Relaxed structures: FeNiTi2O6

Biaxial strain was applied to FeNiTi2O6 in the (0001) plane. Positive strain is tensile. The atoms and the rest of the lattice relaxed, so that the only stress is the imposed one.

FeNiTi2O6 (R3), -2% biaxial strain in the (0001) plane, spin-polarized, relaxed in PBE (VASP):
{"group": "R3", "cell": {"a": 4.99, "c": 14.233}, "sites": [["Fe", "3a", 0, 0, 0.6478], ["Ni", "3a", 0, 0, 0.3492], ["O", "9b", 0.0131, 0.3144, 0.7541], ["O", "9b", 0.0308, 0.6788, 0.9137], ["Ti", "3a", 0, 0, 0.1457], ["Ti", "3a", 0, 0, 0.8538]]}

FeNiTi2O6 (R3), -1% biaxial strain in the (0001) plane, spin-polarized, relaxed in PBE (VASP):
{"group": "R3", "cell": {"a": 5.041, "c": 14.095}, "sites": [["Fe", "3a", 0, 0, 0.3537], ["Ni", "3a", 0, 0, 0.65], ["O", "9b", 0.0135, 0.6987, 0.7527], ["O", "9b", 0.0337, 0.3522, 0.9126], ["Ti", "3a", 0, 0, 0.1458], ["Ti", "3a", 0, 0, 0.8547]]}

FeNiTi2O6 (R3), +1% biaxial strain in the (0001) plane, spin-polarized, relaxed in PBE (VASP):
{"group": "R3", "cell": {"a": 5.142, "c": 13.77}, "sites": [["Fe", "3a", 0, 0, 0.3523], ["Ni", "3a", 0, 0, 0.6495], ["O", "9b", 0.0156, 0.6507, 0.419], ["O", "9b", 0.0319, 0.348, 0.9132], ["Ti", "3a", 0, 0, 0.1473], ["Ti", "3a", 0, 0, 0.8544]]}

FeNiTi2O6 (R3), +2% biaxial strain in the (0001) plane, spin-polarized, relaxed in PBE (VASP):
{"group": "R3", "cell": {"a": 5.193, "c": 13.641}, "sites": [["Fe", "3a", 0, 0, 0.3529], ["Ni", "3a", 0, 0, 0.6489], ["O", "9b", 0.0154, 0.6498, 0.4189], ["O", "9b", 0.0327, 0.3476, 0.9132], ["Ti", "3a", 0, 0, 0.147], ["Ti", "3a", 0, 0, 0.8548]]}

FeNiTi2O6 (R3), +2% biaxial strain in the (0001) plane, other dimensions held, spin-polarized, relaxed in PBE (VASP):
{"group": "R3", "cell": {"a": 5.193, "c": 13.899}, "sites": [["Fe", "3a", 0, 0, 0.3571], ["Ni", "3a", 0, 0, 0.649], ["O", "9b", 0.017, 0.7008, 0.7524], ["O", "9b", 0.0385, 0.3514, 0.9121], ["Ti", "3a", 0, 0, 0.1447], ["Ti", "3a", 0, 0, 0.8558]]}
